Relaxed structures: NaO

In NaO, every Na atom was replaced by Li or K. Each began in the structure of NaO, and the atoms and the lattice relaxed within its symmetry.

LiO (P-62m), relaxed in PBE (GPAW):
{"group": "P-62m", "cell": {"a": 5.431, "c": 4.016}, "sites": [["Li", "3f", 0, 0.356, 0], ["Li", "3g", 0, 0.6901, 0.5], ["O", "2e", 0, 0, 0.1889], ["O", "4h", "1/3", "2/3", 0.3096]]}

KO (P-62m), relaxed in PBE (GPAW):
{"group": "P-62m", "cell": {"a": 7.125, "c": 5.138}, "sites": [["K", "3f", 0, 0.3653, 0], ["K", "3g", 0, 0.7037, 0.5], ["O", "2e", 0, 0, 0.1481], ["O", "4h", "1/3", "2/3", 0.3505]]}
